Relaxed structures: FeCoPtNi5

In FeCoPtNi5, every Ni atom was replaced by Mn or Au. Each began in the structure of FeCoPtNi5, and the atoms and the lattice relaxed within its symmetry.

FeCoPtMn5 (Pmm2), held on the lattice of FeCoPtNi5, spin-polarized, relaxed in PBEsol (doubtful):
{"group": "Pmm2", "cell": {"a": 3.543, "b": 3.57, "c": 7.055}, "sites": [["Co", "1c", 0.5, 0, 0.2641], ["Fe", "1a", 0, 0, 0.4949], ["Mn", "1b", 0, 0.5, 0.2669], ["Mn", "1b", 0, 0.5, 0.7409], ["Mn", "1c", 0.5, 0, 0.7417], ["Mn", "1d", 0.5, 0.5, 0.4911], ["Mn", "1d", 0.5, 0.5, 0.9982], ["Pt", "1a", 0, 0, 0.0023]]}
